Relaxed structures: CsRbMg2Sb2

In CsRbMg2Sb2, one Mg atom in 16 was replaced by Ag or Bi. All runs used one cell of 48 atoms, in which the atoms and the lattice relaxed.

Ag substituting for Mg in CsRbMg2Sb2 (P4mm), 1 in 16, relaxed in r2SCAN:
{"group": "Fmm2", "cell": {"a": 19.597, "b": 19.607, "c": 17.755}, "sites": [["Ag", "4a", 0, 0, 0.0517], ["Cs", "8c", 0, 0.1227, 0.8735], ["Cs", "8c", 0, 0.1256, 0.3715], ["Cs", "16e", 0.2495, 0.1253, 0.3712], ["Mg", "4a", 0, 0, 0.5525], ["Mg", "8b", 0.25, 0.25, 0.0522], ["Mg", "8c", 0, 0.2497, 0.0534], ["Mg", "8d", 0.2496, 0, 0.051], ["Mg", "16e", 0.1222, 0.1226, 0.052], ["Mg", "16e", 0.1251, 0.1251, 0.5524], ["Rb", "8d", 0.1219, 0, 0.2196], ["Rb", "8d", 0.1259, 0, 0.7239], ["Rb", "16e", 0.1252, 0.2497, 0.7235], ["Sb", "8c", 0, 0.1244, 0.6438], ["Sb", "8c", 0, 0.1267, 0.1454], ["Sb", "8d", 0.1245, 0, 0.4621], ["Sb", "8d", 0.1263, 0, 0.96], ["Sb", "16e", 0.1248, 0.2495, 0.9626], ["Sb", "16e", 0.2494, 0.1248, 0.1428]]}

Ag substituting for Mg in CsRbMg2Sb2 (P4mm), 1 in 16, relaxed in PBEsol:
{"group": "Fmm2", "cell": {"a": 19.398, "b": 19.407, "c": 17.478}, "sites": [["Ag", "4a", 0, 0, 0.0517], ["Cs", "8c", 0, 0.1232, 0.8743], ["Cs", "8c", 0, 0.1256, 0.3729], ["Cs", "16e", 0.2498, 0.1252, 0.3727], ["Mg", "4a", 0, 0, 0.5521], ["Mg", "8b", 0.25, 0.25, 0.052], ["Mg", "8c", 0, 0.2493, 0.0534], ["Mg", "8d", 0.2491, 0, 0.0505], ["Mg", "16e", 0.1219, 0.1222, 0.0518], ["Mg", "16e", 0.1252, 0.1251, 0.552], ["Rb", "8d", 0.1224, 0, 0.2205], ["Rb", "8d", 0.1259, 0, 0.7237], ["Rb", "16e", 0.1251, 0.25, 0.2233], ["Sb", "8c", 0, 0.1246, 0.6457], ["Sb", "8c", 0, 0.1253, 0.1472], ["Sb", "8d", 0.1246, 0, 0.4591], ["Sb", "8d", 0.1249, 0, 0.9573], ["Sb", "16e", 0.1247, 0.2494, 0.9598], ["Sb", "16e", 0.2493, 0.1247, 0.1448]]}

Bi substituting for Mg in CsRbMg2Sb2 (P4mm), 1 in 16, relaxed in r2SCAN:
{"group": "Fmm2", "cell": {"a": 19.886, "b": 19.894, "c": 17.559}, "sites": [["Bi", "4a", 0, 0, 0.6979], ["Cs", "8d", 0.1223, 0, 0.8753], ["Cs", "8d", 0.125, 0, 0.3791], ["Cs", "16e", 0.1254, 0.2482, 0.3784], ["Mg", "4a", 0, 0, 0.1981], ["Mg", "8b", 0.25, 0.25, 0.1982], ["Mg", "8c", 0, 0.2446, 0.1965], ["Mg", "8d", 0.2451, 0, 0.1994], ["Mg", "16e", 0.1245, 0.1243, 0.1981], ["Mg", "16e", 0.1279, 0.1277, 0.6977], ["Rb", "8c", 0, 0.1234, 0.5302], ["Rb", "8c", 0, 0.1248, 0.0262], ["Rb", "16e", 0.2477, 0.1257, 0.0257], ["Sb", "8c", 0, 0.1231, 0.2887], ["Sb", "8c", 0, 0.1358, 0.7871], ["Sb", "8d", 0.1232, 0, 0.1063], ["Sb", "8d", 0.1358, 0, 0.6069], ["Sb", "16e", 0.1254, 0.249, 0.1066], ["Sb", "16e", 0.2493, 0.1252, 0.2888]]}

Bi substituting for Mg in CsRbMg2Sb2 (P4mm), 1 in 16, relaxed in PBEsol:
{"group": "Fmm2", "cell": {"a": 19.704, "b": 19.715, "c": 17.283}, "sites": [["Bi", "4a", 0, 0, 0.6975], ["Cs", "8d", 0.1238, 0, 0.8756], ["Cs", "8d", 0.1249, 0, 0.3771], ["Cs", "16e", 0.1256, 0.2483, 0.3768], ["Mg", "4a", 0, 0, 0.1983], ["Mg", "8b", 0.25, 0.25, 0.1985], ["Mg", "8c", 0, 0.2455, 0.1965], ["Mg", "8d", 0.2459, 0, 0.2], ["Mg", "16e", 0.1247, 0.1244, 0.1984], ["Mg", "16e", 0.1276, 0.1275, 0.698], ["Rb", "8c", 0, 0.1246, 0.0269], ["Rb", "8c", 0, 0.125, 0.528], ["Rb", "16e", 0.2478, 0.126, 0.0263], ["Sb", "8c", 0, 0.1237, 0.2911], ["Sb", "8c", 0, 0.1337, 0.7904], ["Sb", "8d", 0.1239, 0, 0.1048], ["Sb", "8d", 0.134, 0, 0.6044], ["Sb", "16e", 0.1253, 0.2492, 0.1048], ["Sb", "16e", 0.2496, 0.1251, 0.2915]]}
